Tetragonal Ca2In2O5 from first principles

This crystal was derived from Ba2In2O5 (I-42m) by replacing Ba by Ca.

We optimised the atoms and lattice with plane-wave r2SCAN in our DFT code, keeping the symmetry. We then ran G0W0@r2SCAN (VASP) on the result. For comparison we relaxed it with PBEsol (our DFT code).

Computing times, on virtual CPUs of a shared AMD EPYC server
Method | k-points | One run
r2SCAN (our DFT code) | 6×6×6 | 34 s on 1 CPU
PBEsol (our DFT code) | 6×6×6 | 23 s on 1 CPU
r2SCAN+D4 (our DFT code) | 6×6×6 | 27 s on 1 CPU
DSH (VASP) | 3×3×3 | not given
HSE06 (our DFT code) | 3×3×3 | 31 s on 1 CPU
G0W0@r2SCAN (VASP) | 4×4×4 | not given
evGW0@r2SCAN (VASP) | 3×3×3 | not given
RPA@r2SCAN (VASP) | n/a | not given
One run is the wall time to compute the 9-atom cell from scratch, at fixed geometry with those k-points, plus any analysis of its bands, orbitals and charges, which differs between methods. One run of DSH (VASP) leaves out the run for its permittivity. Semilocal runs correct the energies, forces and stresses of HSE06 (our DFT code) for a coarse k-mesh, and a single run's time leaves them out. The RPA's time for a cell covers about twenty starts of its program, on the primitive cell and several k-meshes, which count as one run.

The cell's proportions changed by 24% as it relaxed. The G0W0@r2SCAN gap is rough, as its basis and k-mesh aren't fully converged.

Band gap (eV): r2SCAN gives 1.93, G0W0@r2SCAN gives 2.77, PBEsol gives 1.39
Formation energy (eV/atom): r2SCAN gives −2.288, PBEsol gives −2.115
Volume per atom (Å³): r2SCAN gives 14.67, PBEsol gives 14.53
Mean static permittivity: r2SCAN gives 10.9, PBEsol gives 11.7
Bulk modulus (GPa): PBEsol gives 110
Harmonic-mean electron mass (m_e): r2SCAN gives 0.331, PBEsol gives 0.307

In r2SCAN the gap is indirect; the valence edge is mainly O p; the conduction edge is mainly Ca s, O s and In s. The self-consistent evGW0@r2SCAN in the program VASP gives a band gap of 2.85 eV. The hybrid DSH in the program VASP disagrees on the band gap, giving 3.91 eV. HLE16 in the program VASP disagrees on the harmonic-mean electron mass, giving 0.452 m_e.

At 0 K, r2SCAN finds no imaginary vibration at the zone centre. The RPA's numerical error is about 5 meV per atom in a crystal with a clear gap and 15 in one without, or at times three times that, so it doesn't resolve smaller differences. In RPA@r2SCAN (VASP), at the r2SCAN geometry, this crystal's formation energy from the elements is −2.301 eV/atom.

{"space_group": "I-42m (No. 121)", "abc_angstrom": [5.091, 5.091, 10.189], "angles": [90, 90, 90], "sites": [["O", "2a", 0, 0, 0], ["O", "8i", 0.2887, 0.2887, 0.1509], ["In", "4e", 0, 0, 0.213], ["Ca", "4c", 0, 0.5, 0]]}

Ca has 6 O at 2.38 to 2.55 Å; In has 5 O at 2.06 to 2.17 Å.